Relaxed structures: MgCdSe2

In MgCdSe2, one Cd atom in 9 was replaced by Zn or Sb. All runs used one cell of 36 atoms, in which the atoms and the lattice relaxed.

Zn substituting for Cd in MgCdSe2 (P3m1), 1 in 9, relaxed in PBE (VASP):
{"group": "R3m", "cell": {"a": 12.907, "c": 20.943}, "sites": [["Cd", "3a", 0, 0, 0.1117], ["Cd", "3a", 0, 0, 0.779], ["Cd", "18c", 0.0004, 0.3313, 0.4452], ["Mg", "9b", 0.2203, 0.1102, 0.2785], ["Mg", "9b", 0.2204, 0.1102, 0.6077], ["Mg", "9b", 0.2221, 0.4442, 0.61], ["Se", "3a", 0, 0, 0.2394], ["Se", "3a", 0, 0, 0.5652], ["Se", "3a", 0, 0, 0.9066], ["Se", "9b", 0.2095, 0.1048, 0.4033], ["Se", "9b", 0.2215, 0.1108, 0.7321], ["Se", "9b", 0.2217, 0.4435, 0.7339], ["Se", "18c", 0.001, 0.3337, 0.9067], ["Zn", "3a", 0, 0, 0.4452]]}

Sb substituting for Cd in MgCdSe2 (P3m1), 1 in 9, spin-polarized, relaxed in PBE (VASP):
{"group": "R3m", "cell": {"a": 13.018, "c": 21.236}, "sites": [["Cd", "3a", 0, 0, 0.1131], ["Cd", "3a", 0, 0, 0.779], ["Cd", "18c", 0.0023, 0.3383, 0.4479], ["Mg", "9b", 0.2187, 0.1093, 0.6118], ["Mg", "9b", 0.221, 0.4419, 0.9403], ["Mg", "9b", 0.2218, 0.1109, 0.9442], ["Sb", "3a", 0, 0, 0.4236], ["Se", "3a", 0, 0, 0.2405], ["Se", "3a", 0, 0, 0.5773], ["Se", "3a", 0, 0, 0.9067], ["Se", "9b", 0.2129, 0.4258, 0.0629], ["Se", "9b", 0.2219, 0.1109, 0.0675], ["Se", "9b", 0.2219, 0.4437, 0.4017], ["Se", "18c", 0.0003, 0.3318, 0.5737]]}
